Crystal record: InAl4P2Sb3 (Cm)

This crystal was modelled from InAl4As2Sb3 (Cm; itself made from AlSb by substitution) by replacing As by P.

We optimised the atoms and lattice with plane-wave HSE06 in VASP, keeping the symmetry. For comparison we relaxed it with r2SCAN (VASP) and the machine-learned potential PET-MAD-S 1.6+D3(BJ).

Computing times, on virtual CPUs of a shared Intel Xeon server
Method | k-points | One run
HSE06 (VASP) | 4×4×4 | 19 min on 16 CPUs
r2SCAN (VASP) | 6×6×6 | 5.2 min on 2 CPUs
MS2 (VASP) | 6×6×6 | 12 min on 1 CPU
CAM-B3LYP (VASP) | 3×3×3 | 7.6 min on 8 CPUs
PET-MAD-S 1.6+D3(BJ) | n/a | under 1 s on 1 CPU
One run is the wall time to compute the 10-atom cell from scratch, at fixed geometry with those k-points, plus any analysis of its bands, orbitals and charges, which differs between methods. Semilocal runs correct the energies, forces and stresses of HSE06 (VASP) for a coarse k-mesh, and a single run's time leaves them out.

Spin-orbit coupling is left out of the properties listed below, though the crystal holds Sb. The formation energy's elemental references include orthorhombic P. The HSE06 k-mesh is coarse, which can put its gap about 0.05 eV off.

Band gap (eV): HSE06 gives 1.31, r2SCAN gives 1.00
Formation energy (eV/atom): HSE06 gives −0.371, r2SCAN gives −0.369, PET-MAD-S 1.6+D3(BJ) gives −0.337
Volume per atom (Å³): HSE06 gives 26.26, r2SCAN gives 26.37, PET-MAD-S 1.6+D3(BJ) gives 25.95
Bulk modulus (GPa): PET-MAD-S 1.6+D3(BJ) gives 60

In HSE06 the gap is indirect. CAM-B3LYP typically makes a semiconductor's gap 2.5 eV too wide. The hybrid CAM-B3LYP in the program VASP disagrees on the band gap, giving 4.44 eV. PBEsol in the program VASP disagrees on the band gap, giving 0.63 eV.

At 0 K, PET-MAD-S 1.6+D3(BJ) finds no imaginary vibration in a supercell of 80 atoms.

The crystal is monoclinic (Cm). Its primitive cell in POSCAR format:
InAl4P2Sb3
1.0
0 -4.2066 0
-6.9326 2.1033 0.0095
-1.8784 2.1033 -9.0014
Al P In Sb
4 2 1 3
Direct
0.9763 0.9861 0.9664
0.1992 0.5715 0.827
0.7981 0.4171 0.1791
0.4215 0.2174 0.6256
0.7941 0.6424 0.9459
0.0056 0.257 0.7541
0.6066 0.8142 0.399
0.5887 0.0585 0.1189
0.2188 0.853 0.5845
0.3911 0.4328 0.3494